Triclinic Cd2Si3GeO10 from first principles

Cd2Si3GeO10 was built from CaGe2O5 (C2/c) by replacing 75% of the Ge by Si in an ordered pattern, then replacing Ca by Cd.

We optimised the atoms and lattice with plane-wave r2SCAN in our DFT code, keeping the symmetry. We then ran the hybrid HSE06 (VASP) on the result. For comparison we relaxed it with PBEsol (our DFT code).

Computing times, on virtual CPUs of a shared AMD EPYC server
Method | k-points | One run
r2SCAN (our DFT code) | 5×5×4 | 1.8 min on 1 CPU
PBEsol (our DFT code) | 5×5×4 | 65 s on 1 CPU
r2SCAN (our DFT code, second run) | 5×5×4 | 65 s on 1 CPU
TASK (VASP) | 5×5×4 | not given
DD-r2SCANH (VASP) | 3×3×2 | not given
HSE06 (VASP) | 3×3×2 | not given
HSE06+BSE (VASP) | 4×4×4 | not given
One run is the wall time to compute the 16-atom cell from scratch, at fixed geometry with those k-points, plus any analysis of its bands, orbitals and charges, which differs between methods. One run of DD-r2SCANH (VASP) leaves out the run for its permittivity. The time of a method with +BSE in its name includes its semilocal bands and screening, but not the run whose gap it borrows.

data_Cd2Si3GeO10
_symmetry_space_group_name_H-M 'P-1'
_symmetry_Int_Tables_number 2
_cell_length_a 5.253
_cell_length_b 5.339
_cell_length_c 6.735
_cell_angle_alpha 104.97
_cell_angle_beta 104.11
_cell_angle_gamma 104.9
loop_
_atom_site_label
_atom_site_fract_x
_atom_site_fract_y
_atom_site_fract_z
O1 0.0698 0.9354 0.2422
O2 0.8953 0.2941 0.1122
O3 0.692 0.1129 0.3937
O4 0.2542 0.3725 0.5972
O5 0.3601 0.2324 0.0826
Cd1 0.3241 0.6688 0.2446
Ge1 0 0 0.5
Si1 0 0 0
Si2 0.6758 0.3122 0.2469

Band gap (eV): r2SCAN gives 3.57, HSE06 gives 4.76, PBEsol gives 2.79
Formation energy (eV/atom): r2SCAN gives −2.346, PBEsol gives −2.195
Volume per atom (Å³): r2SCAN gives 10.39, PBEsol gives 10.44
Mean static permittivity: r2SCAN gives 10.7, PBEsol gives 11.6
Bulk modulus (GPa): PBEsol gives 152
Harmonic-mean electron mass (m_e): r2SCAN gives 0.360, PBEsol gives 0.336

In r2SCAN the gap is indirect; the valence edge is mainly O p; the conduction edge is mainly Cd s and O s. The hybrid DD-r2SCANH in the program VASP disagrees on the band gap, giving 6.32 eV. Excitons were added by the Bethe-Salpeter equation (HSE06+BSE, in VASP), on PBEsol bands moved rigidly to the gap of HSE06. The equation's k-mesh and limited bands can put its refractive index 5% off, or 10% near the absorption edge. HSE06's gap is often 1 to 3 eV too narrow in a wide-gap crystal, and about 1 eV in a thin film, which puts the excitons too low by as much, and an index up to 15% too high. In HSE06+BSE, the mean refractive index at 589 nm is 1.93.

At 0 K, r2SCAN finds no imaginary vibration at the zone centre.